Crystal record: NbVMn2 (P4/mmm)

The starting structure is a calculated one from the Alexandria database (agm001149841).

The geometry is from PBEsol (420 eV cutoff) under symmetry constraints. Single-point runs followed with the hybrid HSE06. Values from the machine-learned potential SevenNet-0 and r2SCAN follow a separate relaxation.

Computing times, on virtual CPUs of a shared AMD EPYC server
Method | k-points | One run
PBEsol | 14×14×7 | 28 s on 1 CPU
r2SCAN | 14×14×7 | 20 s on 1 CPU
HSE06 | 13×13×7 | 28 s on 6 CPUs
SevenNet-0 | n/a | under 1 s on 1 CPU
PBEsol+DMFT (w2dynamics) | 12×12×6 | not given
One run is the wall time to compute the 4-atom cell from scratch, at fixed geometry with those k-points, plus any analysis of its bands, orbitals and charges, which differs between methods. DMFT's k-points and times are for primitive cells, which can have fewer atoms, and one run covers its bands and all the iterations of its loop.

The properties listed below are for a state with no moment on Mn. The formation energy's elemental references include antiferromagnetic fcc Mn. The Fermi velocity is from interpolated bands, which at times puts it 10 to 20% too low. HSE06 tends to make a metal's bands too wide and its moments too large, so a GGA is often nearer to measurement. The density of states is a broadened average over interpolated bands, and can be 20% or more from the value at the Fermi level itself.

The crystal is tetragonal (P4/mmm). Its primitive cell in extended XYZ format, in Å:
4
Lattice="2.9332 0 0 0 2.9332 0 0 0 5.8921" pbc="T T T"
V 0 0 2.946
Mn 1.467 1.467 1.56
Mn 1.467 1.467 4.332
Nb 0 0 0

Property | PBEsol | HSE06 | SevenNet-0 | r2SCAN
Formation energy (eV/atom) | −0.194 | n/a | −0.186 | −0.025
Volume per atom (Å³) | 12.67 | n/a | 12.91 | 12.95
Bulk modulus (GPa) | 247 | n/a | 214 | 240
Density of states at E_F (states/eV per atom) | 0.40 | 0.23 | n/a | 0.32
Shear modulus (GPa) | 99 | n/a | 20 | 110
Debye temperature from elasticity (K) | 494 | n/a | 225 | 521
Highest phonon at Γ (cm⁻¹) | 352 | n/a | 244 | 358
Mean Fermi velocity (10⁵ m/s) | 3.9 | 6.2 | n/a | 4.7

It has no band gap in PBEsol. It has none in HSE06 either. With 18×18×9 k-points in place of 14×14×7, PBEsol gives a mean Fermi velocity of 4.3 × 10⁵ m/s. Dynamical mean-field theory (PBEsol+DMFT in w2dynamics; U = 6 eV and J = 0.76 eV on Mn d; U = 3 eV and J = 0.48 eV on Nb d; U = 4.9 eV and J = 0.64 eV on V d) describes the paramagnet at 600 K. Such results depend on U and J. The paramagnet is a Fermi liquid. It has a mass enhancement of 1.3 and no large unscreened d moment.

At 0 K, PBEsol finds no imaginary vibration at the zone centre.